Relaxed structures: CuV2O6

In CuV2O6, every Cu atom was replaced by Co, Ni or Pd. Each began in the structure of CuV2O6, and the atoms and the lattice relaxed within its symmetry.

CoV2O6 (C2/m), spin-polarized, relaxed in PBEsol:
{"group": "C2/m", "cell": {"a": 9.813, "b": 3.299, "c": 6.943, "beta": 91.42}, "sites": [["Co", "2a", 0, 0, 0], ["O", "4i", 0.0901, 0.5, 0.1351], ["O", "4i", 0.1391, 0, 0.8154], ["O", "4i", 0.1876, 0, 0.4073], ["V", "4i", 0.2181, 0.5, 0.304]]}

CoV2O6 (C2/m), spin-polarized, relaxed in r2SCAN:
{"group": "C2/m", "cell": {"a": 9.922, "b": 3.287, "c": 7.055, "beta": 90.81}, "sites": [["Co", "2a", 0, 0, 0], ["O", "4i", 0.0923, 0.5, 0.1361], ["O", "4i", 0.1422, 0, 0.8106], ["O", "4i", 0.1855, 0, 0.4072], ["V", "4i", 0.2155, 0.5, 0.3032]]}

NiV2O6 (C2/m), spin-polarized, relaxed in PBEsol:
{"group": "C2/m", "cell": {"a": 9.631, "b": 3.226, "c": 7.111, "beta": 91.15}, "sites": [["Ni", "2a", 0, 0, 0], ["O", "4i", 0.099, 0.5, 0.1219], ["O", "4i", 0.1284, 0, 0.7982], ["O", "4i", 0.1828, 0, 0.4038], ["V", "4i", 0.2194, 0.5, 0.2999]]}

PdV2O6 (P-1), held on the lattice of CuV2O6, relaxed in PBEsol:
{"group": "P-1", "cell": {"a": 3.587, "b": 4.967, "c": 6.729, "alpha": 80.0, "beta": 86.08, "gamma": 74.83}, "sites": [["O", "2i", 0.0873, 0.8629, 0.7427], ["O", "2i", 0.2526, 0.2982, 0.8862], ["O", "2i", 0.2637, 0.4988, 0.393], ["Pd", "1a", 0, 0, 0], ["V", "2i", 0.2187, 0.5412, 0.6788]]}

PdV2O6 (P-1), held on the lattice of CuV2O6, relaxed in r2SCAN:
{"group": "P-1", "cell": {"a": 3.592, "b": 4.904, "c": 6.682, "alpha": 77.64, "beta": 86.49, "gamma": 73.86}, "sites": [["O", "2i", 0.0691, 0.8911, 0.7321], ["O", "2i", 0.2622, 0.309, 0.8868], ["O", "2i", 0.278, 0.4587, 0.4017], ["Pd", "1a", 0, 0, 0], ["V", "2i", 0.2073, 0.5628, 0.6735]]}
